Relaxed structures: PtNi2In4

A uniaxial stress strained PtNi2In4 along [0001]. Positive strain is tensile. Indices refer to the conventional cell of the ordered crystal (R-3m). The atoms and the rest of the lattice relaxed, so that the only stress is the imposed one.

PtNi2In4 (R-3m), -1.5% uniaxial strain along [0001], relaxed in r2SCAN (VASP):
{"group": "R-3m", "cell": {"a": 4.184, "c": 26.641}, "sites": [["In", "6c", 0, 0, 0.1995], ["In", "6c", 0, 0, 0.3846], ["Ni", "6c", 0, 0, 0.0965], ["Pt", "3a", 0, 0, 0]]}

PtNi2In4 (R-3m), -1.5% uniaxial strain along [0001], relaxed in PBEsol (VASP):
{"group": "R-3m", "cell": {"a": 4.163, "c": 26.417}, "sites": [["In", "6c", 0, 0, 0.1998], ["In", "6c", 0, 0, 0.3844], ["Ni", "6c", 0, 0, 0.0966], ["Pt", "3a", 0, 0, 0]]}

PtNi2In4 (R-3m), +1.5% uniaxial strain along [0001], relaxed in r2SCAN (VASP):
{"group": "R-3m", "cell": {"a": 4.13, "c": 27.453}, "sites": [["In", "6c", 0, 0, 0.1987], ["In", "6c", 0, 0, 0.3844], ["Ni", "6c", 0, 0, 0.0955], ["Pt", "3a", 0, 0, 0]]}

PtNi2In4 (R-3m), +1.5% uniaxial strain along [0001], relaxed in PBEsol (VASP):
{"group": "R-3m", "cell": {"a": 4.108, "c": 27.222}, "sites": [["In", "6c", 0, 0, 0.1988], ["In", "6c", 0, 0, 0.3843], ["Ni", "6c", 0, 0, 0.0956], ["Pt", "3a", 0, 0, 0]]}

PtNi2In4 (R-3m), +3% uniaxial strain along [0001], relaxed in r2SCAN (VASP):
{"group": "R-3m", "cell": {"a": 4.101, "c": 27.859}, "sites": [["In", "6c", 0, 0, 0.1984], ["In", "6c", 0, 0, 0.3843], ["Ni", "6c", 0, 0, 0.095], ["Pt", "3a", 0, 0, 0]]}

PtNi2In4 (R-3m), +3% uniaxial strain along [0001], relaxed in PBEsol (VASP):
{"group": "R-3m", "cell": {"a": 4.081, "c": 27.624}, "sites": [["In", "6c", 0, 0, 0.1986], ["In", "6c", 0, 0, 0.3842], ["Ni", "6c", 0, 0, 0.0951], ["Pt", "3a", 0, 0, 0]]}

PtNi2In4 (R-3m), +3% uniaxial strain along [0001], other dimensions held, relaxed in r2SCAN (VASP):
{"group": "R-3m", "cell": {"a": 4.156, "c": 27.859}, "sites": [["In", "6c", 0, 0, 0.1988], ["In", "6c", 0, 0, 0.3839], ["Ni", "6c", 0, 0, 0.095], ["Pt", "3a", 0, 0, 0]]}

PtNi2In4 (R-3m), +3% uniaxial strain along [0001], other dimensions held, relaxed in PBEsol (VASP):
{"group": "R-3m", "cell": {"a": 4.135, "c": 27.624}, "sites": [["In", "6c", 0, 0, 0.1989], ["In", "6c", 0, 0, 0.3838], ["Ni", "6c", 0, 0, 0.095], ["Pt", "3a", 0, 0, 0]]}
